Relaxed structures: CdZn3S4

Biaxial strain was applied to CdZn3S4 in the (001) plane. Positive strain is tensile. The atoms and the rest of the lattice relaxed, so that the only stress is the imposed one.

CdZn3S4 (Amm2), relaxed in LDA (VASP):
{"group": "Amm2", "cell": {"a": 3.821, "b": 7.674, "c": 10.878}, "sites": [["Cd", "2b", 0.5, 0, 0.5022], ["S", "2a", 0, 0, 0.3614], ["S", "2a", 0, 0, 0.8746], ["S", "4e", 0.5, 0.2372, 0.1312], ["Zn", "2b", 0.5, 0, 0.9993], ["Zn", "4d", 0, 0.248, 0.75]]}

CdZn3S4 (Amm2), relaxed in MS1 (VASP):
{"group": "Amm2", "cell": {"a": 3.894, "b": 7.86, "c": 11.144}, "sites": [["Cd", "2b", 0.5, 0, 0.5019], ["S", "2a", 0, 0, 0.3616], ["S", "2a", 0, 0, 0.8738], ["S", "4e", 0.5, 0.2379, 0.1304], ["Zn", "2b", 0.5, 0, 0.0006], ["Zn", "4d", 0, 0.2499, 0.2506]]}

CdZn3S4 (Amm2), -1.6% biaxial strain in the (001) plane, relaxed in r2SCAN (our DFT code):
{"group": "Amm2", "cell": {"a": 3.822, "b": 7.678, "c": 11.281}, "sites": [["Cd", "2b", 0.5, 0, 0.5015], ["S", "2a", 0, 0, 0.3613], ["S", "2a", 0, 0, 0.875], ["S", "4e", 0.5, 0.2378, 0.1311], ["Zn", "2b", 0.5, 0, 0.9999], ["Zn", "4d", 0, 0.2482, 0.75]]}

CdZn3S4 (Amm2), -1.6% biaxial strain in the (001) plane, relaxed in PBEsol (our DFT code):
{"group": "Amm2", "cell": {"a": 3.797, "b": 7.624, "c": 11.2}, "sites": [["Cd", "2b", 0.5, 0, 0.5016], ["S", "2a", 0, 0, 0.3616], ["S", "2a", 0, 0, 0.875], ["S", "4e", 0.5, 0.2379, 0.131], ["Zn", "2b", 0.5, 0, 0.9997], ["Zn", "4d", 0, 0.2478, 0.75]]}

CdZn3S4 (Amm2), -1.6% biaxial strain in the (001) plane, relaxed in LDA (VASP):
{"group": "Amm2", "cell": {"a": 3.76, "b": 7.551, "c": 11.1}, "sites": [["Cd", "2b", 0.5, 0, 0.5018], ["S", "2a", 0, 0, 0.3611], ["S", "2a", 0, 0, 0.8751], ["S", "4e", 0.5, 0.2374, 0.1312], ["Zn", "2b", 0.5, 0, 0.9996], ["Zn", "4d", 0, 0.2474, 0.75]]}

CdZn3S4 (Amm2), -1.6% biaxial strain in the (001) plane, relaxed in MS1 (VASP):
{"group": "Amm2", "cell": {"a": 3.835, "b": 7.725, "c": 11.337}, "sites": [["Cd", "2b", 0.5, 0, 0.501], ["S", "2a", 0, 0, 0.3609], ["S", "2a", 0, 0, 0.8752], ["S", "4e", 0.5, 0.2386, 0.1308], ["Zn", "2b", 0.5, 0, 0.0007], ["Zn", "4d", 0, 0.2474, 0.7502]]}

CdZn3S4 (Amm2), -0.8% biaxial strain in the (001) plane, relaxed in r2SCAN (our DFT code):
{"group": "Amm2", "cell": {"a": 3.853, "b": 7.741, "c": 11.171}, "sites": [["Cd", "2b", 0.5, 0, 0.5019], ["S", "2a", 0, 0, 0.3616], ["S", "2a", 0, 0, 0.8747], ["S", "4e", 0.5, 0.2375, 0.1311], ["Zn", "2b", 0.5, 0, 0.9997], ["Zn", "4d", 0, 0.2487, 0.75]]}

CdZn3S4 (Amm2), -0.8% biaxial strain in the (001) plane, relaxed in PBEsol (our DFT code):
{"group": "Amm2", "cell": {"a": 3.828, "b": 7.686, "c": 11.09}, "sites": [["Cd", "2b", 0.5, 0, 0.502], ["S", "2a", 0, 0, 0.3619], ["S", "2a", 0, 0, 0.8747], ["S", "4e", 0.5, 0.2376, 0.131], ["Zn", "2b", 0.5, 0, 0.9994], ["Zn", "4d", 0, 0.2483, 0.75]]}

CdZn3S4 (Amm2), -0.8% biaxial strain in the (001) plane, relaxed in LDA (VASP):
{"group": "Amm2", "cell": {"a": 3.79, "b": 7.613, "c": 10.99}, "sites": [["Cd", "2b", 0.5, 0, 0.502], ["S", "2a", 0, 0, 0.3613], ["S", "2a", 0, 0, 0.8749], ["S", "4e", 0.5, 0.2373, 0.1312], ["Zn", "2b", 0.5, 0, 0.9995], ["Zn", "4d", 0, 0.2477, 0.75]]}

CdZn3S4 (Amm2), -0.8% biaxial strain in the (001) plane, relaxed in MS1 (VASP):
{"group": "Amm2", "cell": {"a": 3.866, "b": 7.788, "c": 11.227}, "sites": [["Cd", "2b", 0.5, 0, 0.5041], ["S", "2a", 0, 0, 0.3635], ["S", "2a", 0, 0, 0.8727], ["S", "4e", 0.5, 0.236, 0.1308], ["Zn", "2b", 0.5, 0, 0.997], ["Zn", "4d", 0, 0.2486, 0.2505]]}

CdZn3S4 (Amm2), +0.8% biaxial strain in the (001) plane, relaxed in r2SCAN (our DFT code):
{"group": "Amm2", "cell": {"a": 3.915, "b": 7.865, "c": 10.947}, "sites": [["Cd", "2b", 0.5, 0, 0.5025], ["S", "2a", 0, 0, 0.3621], ["S", "2a", 0, 0, 0.874], ["S", "4e", 0.5, 0.2371, 0.1311], ["Zn", "2b", 0.5, 0, 0.9993], ["Zn", "4d", 0, 0.2494, 0.75]]}

CdZn3S4 (Amm2), +0.8% biaxial strain in the (001) plane, relaxed in PBEsol (our DFT code):
{"group": "Amm2", "cell": {"a": 3.89, "b": 7.81, "c": 10.865}, "sites": [["Cd", "2b", 0.5, 0, 0.5025], ["S", "2a", 0, 0, 0.3622], ["S", "2a", 0, 0, 0.8741], ["S", "4e", 0.5, 0.2373, 0.131], ["Zn", "2b", 0.5, 0, 0.9992], ["Zn", "4d", 0, 0.2489, 0.75]]}

CdZn3S4 (Amm2), +0.8% biaxial strain in the (001) plane, relaxed in LDA (VASP):
{"group": "Amm2", "cell": {"a": 3.851, "b": 7.736, "c": 10.765}, "sites": [["Cd", "2b", 0.5, 0, 0.5024], ["S", "2a", 0, 0, 0.3616], ["S", "2a", 0, 0, 0.8743], ["S", "4e", 0.5, 0.237, 0.1312], ["Zn", "2b", 0.5, 0, 0.9992], ["Zn", "4d", 0, 0.2483, 0.75]]}

CdZn3S4 (Amm2), +0.8% biaxial strain in the (001) plane, relaxed in MS1 (VASP):
{"group": "Amm2", "cell": {"a": 3.928, "b": 7.914, "c": 11.021}, "sites": [["Cd", "2b", 0.5, 0, 0.5025], ["S", "2a", 0, 0, 0.3621], ["S", "2a", 0, 0, 0.8735], ["S", "4e", 0.5, 0.2374, 0.1306], ["Zn", "2b", 0.5, 0, 0.9995], ["Zn", "4d", 0, 0.2498, 0.2505]]}

CdZn3S4 (Amm2), +1.6% biaxial strain in the (001) plane, relaxed in r2SCAN (our DFT code):
{"group": "Amm2", "cell": {"a": 3.946, "b": 7.928, "c": 10.832}, "sites": [["Cd", "2b", 0.5, 0, 0.5028], ["S", "2a", 0, 0, 0.3623], ["S", "2a", 0, 0, 0.8736], ["S", "4e", 0.5, 0.2369, 0.1311], ["Zn", "2b", 0.5, 0, 0.9991], ["Zn", "4d", 0, 0.2498, 0.75]]}

CdZn3S4 (Amm2), +1.6% biaxial strain in the (001) plane, relaxed in PBEsol (our DFT code):
{"group": "Amm2", "cell": {"a": 3.92, "b": 7.872, "c": 10.751}, "sites": [["Cd", "2b", 0.5, 0, 0.5026], ["S", "2a", 0, 0, 0.3623], ["S", "2a", 0, 0, 0.8739], ["S", "4e", 0.5, 0.2372, 0.1311], ["Zn", "2b", 0.5, 0, 0.9991], ["Zn", "4d", 0, 0.2492, 0.75]]}

CdZn3S4 (Amm2), +1.6% biaxial strain in the (001) plane, relaxed in LDA (VASP):
{"group": "Amm2", "cell": {"a": 3.882, "b": 7.797, "c": 10.648}, "sites": [["Cd", "2b", 0.5, 0, 0.5027], ["S", "2a", 0, 0, 0.3617], ["S", "2a", 0, 0, 0.874], ["S", "4e", 0.5, 0.2369, 0.1313], ["Zn", "2b", 0.5, 0, 0.999], ["Zn", "4d", 0, 0.2486, 0.75]]}

CdZn3S4 (Amm2), +1.6% biaxial strain in the (001) plane, relaxed in MS1 (VASP):
{"group": "Amm2", "cell": {"a": 3.96, "b": 7.976, "c": 10.882}, "sites": [["Cd", "2b", 0.5, 0, 0.5032], ["S", "2a", 0, 0, 0.3626], ["S", "2a", 0, 0, 0.8734], ["S", "4e", 0.5, 0.2371, 0.1309], ["Zn", "2b", 0.5, 0, 0.9992], ["Zn", "4d", 0, 0.2497, 0.2499]]}

CdZn3S4 (Amm2), +1.6% biaxial strain in the (001) plane, other dimensions held, relaxed in r2SCAN (our DFT code):
{"group": "Amm2", "cell": {"a": 3.946, "b": 7.928, "c": 11.06}, "sites": [["Cd", "2b", 0.5, 0, 0.5022], ["S", "2a", 0, 0, 0.3622], ["S", "2a", 0, 0, 0.874], ["S", "4e", 0.5, 0.2375, 0.131], ["Zn", "2b", 0.5, 0, 0.9996], ["Zn", "4d", 0, 0.2499, 0.75]]}

CdZn3S4 (Amm2), +1.6% biaxial strain in the (001) plane, other dimensions held, relaxed in PBEsol (our DFT code):
{"group": "Amm2", "cell": {"a": 3.92, "b": 7.872, "c": 10.978}, "sites": [["Cd", "2b", 0.5, 0, 0.5021], ["S", "2a", 0, 0, 0.3624], ["S", "2a", 0, 0, 0.8742], ["S", "4e", 0.5, 0.2377, 0.131], ["Zn", "2b", 0.5, 0, 0.9995], ["Zn", "4d", 0, 0.2494, 0.75]]}

CdZn3S4 (Amm2), +1.6% biaxial strain in the (001) plane, other dimensions held, relaxed in LDA (VASP):
{"group": "Amm2", "cell": {"a": 3.882, "b": 7.797, "c": 10.878}, "sites": [["Cd", "2b", 0.5, 0, 0.5022], ["S", "2a", 0, 0, 0.3618], ["S", "2a", 0, 0, 0.8743], ["S", "4e", 0.5, 0.2374, 0.1311], ["Zn", "2b", 0.5, 0, 0.9994], ["Zn", "4d", 0, 0.2489, 0.75]]}

CdZn3S4 (Amm2), +1.6% biaxial strain in the (001) plane, other dimensions held, relaxed in MS1 (VASP):
{"group": "Amm2", "cell": {"a": 3.96, "b": 7.976, "c": 11.129}, "sites": [["Cd", "2b", 0.5, 0, 0.5018], ["S", "2a", 0, 0, 0.3619], ["S", "2a", 0, 0, 0.8738], ["S", "4e", 0.5, 0.2381, 0.1305], ["Zn", "2b", 0.5, 0, 0.0004], ["Zn", "4d", 0, 0.2498, 0.2505]]}
